Relaxed structures: CuPd

In CuPd, one Cu atom in 16 was replaced by Li, Mn or Ag. All runs used one cell of 32 atoms, in which the atoms and the lattice relaxed.

Li substituting for Cu in CuPd (Pm-3m), 1 in 16, relaxed in PBEsol (VASP):
{"group": "Fm-3m", "cell": {"a": 11.845}, "sites": [["Cu", "4b", 0, 0, 0.5], ["Cu", "8c", 0.25, 0.25, 0.25], ["Cu", "24d", 0, 0.25, 0.25], ["Cu", "24e", 0, 0, 0.2505], ["Li", "4a", 0, 0, 0], ["Pd", "32f", 0.1248, 0.1248, 0.1248], ["Pd", "32f", 0.125, 0.125, 0.375]]}

Mn substituting for Cu in CuPd (Pm-3m), 1 in 16, spin-polarized, relaxed in PBEsol (VASP):
{"group": "Fm-3m", "cell": {"a": 11.869}, "sites": [["Cu", "4b", 0, 0, 0.5], ["Cu", "8c", 0.25, 0.25, 0.25], ["Cu", "24d", 0, 0.25, 0.25], ["Cu", "24e", 0, 0, 0.2503], ["Mn", "4a", 0, 0, 0], ["Pd", "32f", 0.125, 0.125, 0.375], ["Pd", "32f", 0.1254, 0.1254, 0.1254]]}
